Relaxed structures: NiSi

Hydrostatic pressure was applied to NiSi. The atoms and the lattice relaxed at each pressure.

NiSi (Pnma), at 1.5 GPa, relaxed in PBEsol (VASP):
{"group": "Pnma", "cell": {"a": 5.102, "b": 3.348, "c": 5.484}, "sites": [["Ni", "4c", 0.0099, 0.25, 0.8137], ["Si", "4c", 0.1784, 0.25, 0.4128]]}

NiSi (Pnma), at 3 GPa, relaxed in PBEsol (VASP):
{"group": "Pnma", "cell": {"a": 5.088, "b": 3.344, "c": 5.463}, "sites": [["Ni", "4c", 0.0102, 0.25, 0.8142], ["Si", "4c", 0.178, 0.25, 0.4123]]}

NiSi (Pnma), at 4.5 GPa, relaxed in PBEsol (VASP):
{"group": "Pnma", "cell": {"a": 5.074, "b": 3.341, "c": 5.441}, "sites": [["Ni", "4c", 0.0106, 0.25, 0.8146], ["Si", "4c", 0.1775, 0.25, 0.4117]]}

NiSi (Pnma), at 6 GPa, relaxed in PBEsol (VASP):
{"group": "Pnma", "cell": {"a": 5.061, "b": 3.337, "c": 5.423}, "sites": [["Ni", "4c", 0.011, 0.25, 0.8149], ["Si", "4c", 0.1771, 0.25, 0.4112]]}
